Hexagonal AgHgIn6 from first principles

The starting structure is that of Li3Hg (P6_3/mmc), with Li replaced by In and half of the Hg replaced by Ag in one ordered arrangement.

Quantum ESPRESSO relaxed the cell in PBEsol, with GBRV 1.5 ultrasoft PBEsol pseudopotentials, cutoffs of 50 Ry for the orbitals and 400 Ry for the density, and Gaussian smearing of 0.1 eV. A copy was also relaxed with the machine-learned potential PET-MAD-S 1.6.

Computing times, on virtual CPUs of a shared server
Method | k-points | One run
PBEsol (Quantum ESPRESSO) | 7×7×8 | 2.4 min on 8 CPUs
PET-MAD-S 1.6 | n/a | under 1 s on 1 CPU
One run is the wall time to compute the 8-atom cell from scratch, at fixed geometry with those k-points, plus any analysis of its bands, orbitals and charges, which differs between methods.

A machine-learned potential finds that this structure, once disturbed, distorts and gains at least 13 meV per atom. The density of states is a broadened average over interpolated bands, and can be 20% or more from the value at the Fermi level itself. The k-mesh alone can make changes of about 3% in the density of states, so its trend here is hardly resolved.

The crystal is hexagonal (P-6m2). Its primitive cell in POSCAR format:
AgHgIn6
1.0
-3.2646 -5.6545 0
6.5292 0 0
0 0 5.1818
Ag In Hg
1 6 1
Direct
0.3333 0.6667 0.5
0.3347 0.1674 0.5
0.8326 0.1674 0.5
0.8326 0.6653 0.5
0.6581 0.829 0
0.171 0.829 0
0.171 0.3419 0
0.6667 0.3333 0

At 0 K, local-orbital PBE in the program SIESTA finds a vibration that is very soft or unstable. In PBEsol it is unstable against its elements.

Formation energy (eV/atom): PBEsol gives 0.037, PET-MAD-S 1.6 gives 0.048
Volume per atom (Å³): PBEsol gives 23.91, PET-MAD-S 1.6 gives 24.41
Density of states at E_F (states/eV per atom): PBEsol gives 0.40
Highest phonon at Γ (cm⁻¹): PET-MAD-S 1.6 gives 135

It has no band gap in PBEsol, and the states at the Fermi level are mainly In p and In s.